Relaxed structures: AgCrS2

Biaxial strain was applied to AgCrS2 in the (0001) plane. Positive strain is tensile. The atoms and the rest of the lattice relaxed, so that the only stress is the imposed one.

AgCrS2 (R3m), spin-polarized, relaxed in PBE+U (VASP):
{"group": "R3m", "cell": {"a": 3.596, "c": 20.414}, "sites": [["Ag", "3a", 0, 0, 0.8464], ["Cr", "3a", 0, 0, 0.9993], ["S", "3a", 0, 0, 0.2653], ["S", "3a", 0, 0, 0.7277]]}

AgCrS2 (R3m), spin-polarized, relaxed in PBE (CP2K):
{"group": "R3m", "cell": {"a": 3.535, "c": 20.52}, "sites": [["Ag", "3a", 0, 0, 0.8456], ["Cr", "3a", 0, 0, 0.9993], ["S", "3a", 0, 0, 0.2674], ["S", "3a", 0, 0, 0.7263]]}

AgCrS2 (R3m), -2% biaxial strain in the (0001) plane, spin-polarized, relaxed in PBEsol (our DFT code):
{"group": "R3m", "cell": {"a": 3.406, "c": 20.32}, "sites": [["Ag", "3a", 0, 0, 0.8454], ["Cr", "3a", 0, 0, 0.9992], ["S", "3a", 0, 0, 0.2659], ["S", "3a", 0, 0, 0.728]]}

AgCrS2 (R3m), -2% biaxial strain in the (0001) plane, spin-polarized, relaxed in PBE+U (VASP):
{"group": "R3m", "cell": {"a": 3.524, "c": 20.697}, "sites": [["Ag", "3a", 0, 0, 0.1545], ["Cr", "3a", 0, 0, 0.0007], ["S", "3a", 0, 0, 0.2715], ["S", "3a", 0, 0, 0.7347]]}

AgCrS2 (R3m), -1% biaxial strain in the (0001) plane, spin-polarized, relaxed in PBEsol (our DFT code):
{"group": "R3m", "cell": {"a": 3.441, "c": 20.156}, "sites": [["Ag", "3a", 0, 0, 0.1541], ["Cr", "3a", 0, 0, 0.0009], ["S", "3a", 0, 0, 0.2724], ["S", "3a", 0, 0, 0.7341]]}

AgCrS2 (R3m), -1% biaxial strain in the (0001) plane, spin-polarized, relaxed in PBE+U (VASP):
{"group": "R3m", "cell": {"a": 3.56, "c": 20.555}, "sites": [["Ag", "3a", 0, 0, 0.1541], ["Cr", "3a", 0, 0, 0.0007], ["S", "3a", 0, 0, 0.2719], ["S", "3a", 0, 0, 0.7347]]}

AgCrS2 (R3m), +1% biaxial strain in the (0001) plane, spin-polarized, relaxed in PBEsol (our DFT code):
{"group": "R3m", "cell": {"a": 3.51, "c": 19.84}, "sites": [["Ag", "3a", 0, 0, 0.8469], ["Cr", "3a", 0, 0, 0.9989], ["S", "3a", 0, 0, 0.2659], ["S", "3a", 0, 0, 0.7268]]}

AgCrS2 (R3m), +1% biaxial strain in the (0001) plane, spin-polarized, relaxed in PBE+U (VASP):
{"group": "R3m", "cell": {"a": 3.632, "c": 20.278}, "sites": [["Ag", "3a", 0, 0, 0.8468], ["Cr", "3a", 0, 0, 0.9992], ["S", "3a", 0, 0, 0.2652], ["S", "3a", 0, 0, 0.7273]]}

AgCrS2 (R3m), +2% biaxial strain in the (0001) plane, spin-polarized, relaxed in PBEsol (our DFT code):
{"group": "R3m", "cell": {"a": 3.545, "c": 19.688}, "sites": [["Ag", "3a", 0, 0, 0.8474], ["Cr", "3a", 0, 0, 0.9989], ["S", "3a", 0, 0, 0.2659], ["S", "3a", 0, 0, 0.7264]]}

AgCrS2 (R3m), +2% biaxial strain in the (0001) plane, spin-polarized, relaxed in PBE+U (VASP):
{"group": "R3m", "cell": {"a": 3.668, "c": 20.142}, "sites": [["Ag", "3a", 0, 0, 0.8473], ["Cr", "3a", 0, 0, 0.9992], ["S", "3a", 0, 0, 0.2652], ["S", "3a", 0, 0, 0.7269]]}

AgCrS2 (R3m), +2% biaxial strain in the (0001) plane, spin-polarized, relaxed in r2SCAN (our DFT code):
{"group": "R3m", "cell": {"a": 3.599, "c": 20.116}, "sites": [["Ag", "3a", 0, 0, 0.8466], ["Cr", "3a", 0, 0, 0.9992], ["S", "3a", 0, 0, 0.2663], ["S", "3a", 0, 0, 0.7265]]}

AgCrS2 (R3m), +2% biaxial strain in the (0001) plane, spin-polarized, relaxed in PBE (CP2K):
{"group": "R3m", "cell": {"a": 3.606, "c": 20.231}, "sites": [["Ag", "3a", 0, 0, 0.1535], ["Cr", "3a", 0, 0, 0.0009], ["S", "3a", 0, 0, 0.2745], ["S", "3a", 0, 0, 0.7326]]}

AgCrS2 (R3m), +2% biaxial strain in the (0001) plane, other dimensions held, spin-polarized, relaxed in PBEsol (our DFT code):
{"group": "R3m", "cell": {"a": 3.545, "c": 19.996}, "sites": [["Ag", "3a", 0, 0, 0.8469], ["Cr", "3a", 0, 0, 0.9989], ["S", "3a", 0, 0, 0.2664], ["S", "3a", 0, 0, 0.7264]]}

AgCrS2 (R3m), +2% biaxial strain in the (0001) plane, other dimensions held, spin-polarized, relaxed in PBE+U (VASP):
{"group": "R3m", "cell": {"a": 3.668, "c": 20.414}, "sites": [["Ag", "3a", 0, 0, 0.8467], ["Cr", "3a", 0, 0, 0.9993], ["S", "3a", 0, 0, 0.2656], ["S", "3a", 0, 0, 0.727]]}
